Crystal record: KAuGa2Te4 (I-4)

This crystal was modelled from AgGaTe2 (I-42d) by replacing Ag by Au, then replacing 50% of the Au by K in an ordered pattern.

Structure relaxed by r2SCAN in the program VASP. Also run on that structure: M11-L (VASP). Relaxed separately: PBEsol (VASP) and the machine-learned potential PET-OMat-S.

Computing times, on virtual CPUs of a shared Intel Xeon server
Method | k-points | One run
r2SCAN (VASP) | 8×8×8 | not given
r2SCAN (GPAW) | 8×8×8 | 6.9 min on 8 CPUs
PBEsol (VASP) | 8×8×8 | not given
LAK (VASP) | 8×8×8 | not given
M11-L (VASP) | 8×8×8 | not given
PET-OMat-S | n/a | under 1 s on 1 CPU
One run is the wall time to compute the 8-atom cell from scratch, at fixed geometry with those k-points, plus any analysis of its bands, orbitals and charges, which differs between methods.

The cell's proportions changed by 46% as it relaxed. A machine-learned potential finds that this structure, once disturbed, distorts and gains at least 51 meV per atom. Spin-orbit coupling is left out of the properties listed below, though the crystal holds Te. M11-L is a meta-GGA of the Minnesota family, with one local exchange at short range and another at long range. M11-L typically makes a semiconductor's gap 0.6 eV too narrow. The density of states is a broadened average over interpolated bands, and can be 20% or more from the value at the Fermi level itself.

The crystal is tetragonal (I-4). Its primitive cell in POSCAR format:
KAuGa2Te4
1.0
-3.5831 3.5831 5.1578
3.5831 -3.5831 5.1578
3.5831 3.5831 -5.1578
Ga K Au Te
2 1 1 4
Direct
0.25 0.75 0.5
0.5 0.5 0
0.75 0.25 0.5
0 0 0
0.5968 0.6763 0.4825
0.3237 0.8061 0.9205
0.1939 0.1143 0.5175
0.8857 0.4032 0.0795

At 0 K, PET-OMat-S finds a vibration that is very soft or unstable.

Band gap (eV): r2SCAN gives 0.00, PBEsol gives 0.00, M11-L gives 0.49
Formation energy (eV/atom): r2SCAN gives −0.431, PBEsol gives −0.293, PET-OMat-S gives −0.371
Volume per atom (Å³): r2SCAN gives 33.11, PBEsol gives 31.73, PET-OMat-S gives 34.93
Density of states within 0.4 eV of E_F (states/eV per atom): r2SCAN gives 0.24, PBEsol gives 0.25

It has no band gap in r2SCAN, and the states at the Fermi level are mainly Te p and Au d. Local-orbital LDA in the program SIESTA has no result, as it relaxes the crystal to another structure.